Relaxed structures: CdZnO2

One point defect at a time was put into CdZnO2: Zn-on-Cd antisite; Zn interstitial; F interstitial. The perfect cell has 32 atoms. Its lattice was held, and the atoms relaxed.

CdZnO2 (P-4m2), relaxed in LDA (Quantum ESPRESSO):
{"group": "P-4m2", "cell": {"a": 3.312, "c": 4.858}, "sites": [["Cd", "1c", 0.5, 0.5, 0.5], ["O", "2g", 0, 0.5, 0.2144], ["Zn", "1a", 0, 0, 0]]}

A neutral Zn-on-Cd antisite in CdZnO2 (P-4m2), 32-atom cell, relaxed in LDA (Quantum ESPRESSO):
{"group": "I-42m", "cell": {"a": 9.367, "c": 9.716}, "sites": [["Cd", "2a", 0, 0, 0], ["Cd", "4c", 0, 0.5, 0], ["Cd", "8i", 0.2485, 0.2485, 0.501], ["O", "8i", 0.1146, 0.1146, 0.6301], ["O", "8i", 0.1256, 0.1256, 0.143], ["O", "16j", 0.1237, 0.3724, 0.8557], ["Zn", "2b", 0, 0, 0.5], ["Zn", "16j", 0.0002, 0.2469, 0.7457]]}

A neutral Zn interstitial in CdZnO2 (P-4m2), 32-atom cell, relaxed in LDA (Quantum ESPRESSO):
33
Lattice="4.6836 4.8579 4.6836 4.6836 4.8579 -4.6836 -4.6836 4.8579 4.6836" pbc="T T T"
Zn 2.38 4.829 -2.299
Cd 4.718 7.041 -2.307
O 1.232 3.757 -1.174
O 3.494 5.837 -1.08
Cd 2.367 7.271 0.046
Zn 0.042 9.687 0.038
Zn 4.724 9.68 0.242
O -1.126 3.8 1.214
O 3.587 3.758 1.182
O 1.211 5.825 1.201
O 3.523 8.615 1.248
O 8.189 8.698 1.163
O 1.261 10.695 1.152
O 5.925 10.751 1.242
Zn 0.035 4.836 2.376
Zn 2.585 4.826 2.382
Cd 4.721 7.249 2.377
Cd 0.034 7.458 2.379
Zn 2.374 9.687 2.372
Cd 4.719 12.107 2.376
O 1.197 3.801 3.537
O 3.514 10.754 3.513
O -3.518 3.757 3.573
O -1.142 5.821 3.555
O 3.584 5.895 3.583
O 1.25 8.697 3.592
Zn 4.714 9.682 4.51
Cd -2.295 7.27 4.709
Cd 2.365 7.252 4.708
Zn 0.03 9.687 4.717
Cd 2.391 12.112 4.73
O 1.172 10.754 5.854
Zn 2.169 9.682 7.055

A neutral F interstitial in CdZnO2 (P-4m2), 32-atom cell, spin-polarized, relaxed in LDA (Quantum ESPRESSO):
33
Lattice="4.6836 4.8579 4.6836 4.6836 4.8579 -4.6836 -4.6836 4.8579 4.6836" pbc="T T T"
O 3.508 5.88 -1.244
Zn 4.626 4.809 -0.058
Cd 6.961 7.265 -0.064
Cd 2.16 2.329 -0.022
Cd 2.338 7.214 -0.017
Zn 0.167 9.591 0.167
O 0.919 5.895 0.919
O 3.42 3.765 1.093
O 3.564 8.561 1.133
O 8.173 8.614 1.123
O 5.796 10.708 1.118
O 1.388 10.558 1.388
Zn 1.982 4.668 1.982
Cd -0.022 2.329 2.16
Cd -0.017 7.214 2.338
Zn 7.019 9.701 2.274
Cd 4.728 7.189 2.375
Zn 2.452 9.444 2.452
F 2.651 6.371 2.651
O 1.093 3.765 3.42
O 5.874 8.71 3.439
O 3.449 10.744 3.449
O -1.244 5.88 3.508
O 1.133 8.561 3.564
O 4.459 6.542 4.459
Zn 4.542 9.592 4.542
Zn -0.058 4.809 4.626
Cd 2.375 7.189 4.728
O 1.118 10.708 5.796
O 3.439 8.71 5.874
Cd -0.064 7.265 6.961
Zn 2.274 9.701 7.019
O 1.123 8.614 8.173
